Relaxed structures: RbTlTe

One point defect at a time was put into RbTlTe: Tl-on-Rb antisite; Tl interstitial. The perfect cell has 24 atoms. Its lattice was held, and the atoms relaxed.

A neutral Tl-on-Rb antisite in RbTlTe (Pnma), 24-atom cell, relaxed in PBEsol:
24
Lattice="-8.1003 5.1122 0 8.1003 5.1122 0 0 -5.1122 -11.8045" pbc="T T T"
Te -1.71 -1.245 -10.958
Te -1.71 3.801 -10.958
Rb 2.802 -1.272 -10.34
Rb 2.802 3.829 -10.34
Tl -0.059 -3.834 -10.077
Tl 0.016 1.278 -10.15
Tl -4.15 1.278 -7.577
Tl 3.942 1.278 -7.505
Rb -1.253 -1.259 -7.367
Rb -1.253 3.815 -7.367
Te 2.254 -1.323 -6.67
Te 2.254 3.879 -6.67
Te -2.312 1.278 -5.019
Te -2.195 6.39 -5.029
Tl 1.126 6.39 -4.617
Rb 1.217 1.278 -4.399
Tl -3.997 3.789 -4.109
Tl 4.104 3.879 -4.109
Tl 0.082 3.88 -1.818
Tl 0.082 8.901 -1.818
Rb -2.822 6.39 -1.472
Rb -2.729 1.278 -1.442
Te 1.787 6.39 -0.978
Te 1.721 1.278 -0.862

A neutral Tl interstitial in RbTlTe (Pnma), 24-atom cell, relaxed in PBEsol:
25
Lattice="-8.1003 5.1122 0 8.1003 5.1122 0 0 -5.1122 -11.8045" pbc="T T T"
Te -1.633 -1.195 -10.919
Te -1.633 3.751 -10.919
Rb 2.695 -1.458 -10.421
Rb -5.405 -1.098 -10.421
Tl 4.853 1.278 -10.24
Tl 0.164 1.278 -10.054
Tl 0.043 -3.834 -9.945
Tl -4.257 1.278 -7.776
Rb -1.343 -1.347 -7.318
Tl 3.951 1.278 -7.313
Rb -1.343 3.903 -7.318
Te 2.236 -1.257 -6.813
Te 2.236 3.813 -6.813
Te -2.497 1.278 -5.193
Te -2.306 6.39 -4.792
Rb 1.054 1.278 -4.534
Rb 1.3 6.39 -4.493
Tl -4.115 3.84 -4.138
Tl 3.985 3.828 -4.138
Tl 0.061 4.085 -1.827
Tl 0.061 8.696 -1.827
Rb -2.416 1.278 -1.74
Rb -3.052 6.39 -1.354
Te 1.462 1.278 -1.002
Te 2.009 6.39 -0.896
